Relaxed structures: La2Bi

In La2Bi, one La atom in 20 (5-fold site) was replaced by Hf or Ta. All runs used one cell of 30 atoms, in which the atoms and the lattice relaxed.

La2Bi (I4/mmm), relaxed in PBE (GPAW):
{"group": "I4/mmm", "cell": {"a": 4.718, "c": 18.57}, "sites": [["Bi", "4e", 0, 0, 0.1382], ["La", "4c", 0, 0.5, 0], ["La", "4e", 0, 0, 0.3211]]}

Hf substituting for La (5-fold site) in La2Bi (I4/mmm), 1 in 20, relaxed in PBE (GPAW):
{"group": "I4", "cell": {"a": 10.461, "c": 18.457}, "sites": [["Bi", "2a", 0, 0, 0.0626], ["Bi", "2a", 0, 0, 0.3492], ["Bi", "8c", 0.098, 0.7142, 0.5595], ["Bi", "8c", 0.0991, 0.6997, 0.8374], ["Hf", "2a", 0, 0, 0.528], ["La", "2a", 0, 0, 0.8801], ["La", "4b", 0, 0.5, 0.196], ["La", "8c", 0.0948, 0.6979, 0.0207], ["La", "8c", 0.097, 0.1963, 0.6981], ["La", "8c", 0.0999, 0.7017, 0.3799], ["La", "8c", 0.1031, 0.1982, 0.2015]]}

Ta substituting for La (5-fold site) in La2Bi (I4/mmm), 1 in 20, relaxed in PBE (GPAW):
{"group": "I4", "cell": {"a": 10.436, "c": 18.429}, "sites": [["Bi", "2a", 0, 0, 0.0629], ["Bi", "2a", 0, 0, 0.3508], ["Bi", "8c", 0.0977, 0.7175, 0.5589], ["Bi", "8c", 0.0985, 0.6997, 0.8371], ["La", "2a", 0, 0, 0.8804], ["La", "4b", 0, 0.5, 0.1947], ["La", "8c", 0.0932, 0.697, 0.0207], ["La", "8c", 0.0958, 0.195, 0.6969], ["La", "8c", 0.0996, 0.7033, 0.3803], ["La", "8c", 0.1046, 0.1983, 0.2014], ["Ta", "2a", 0, 0, 0.5352]]}
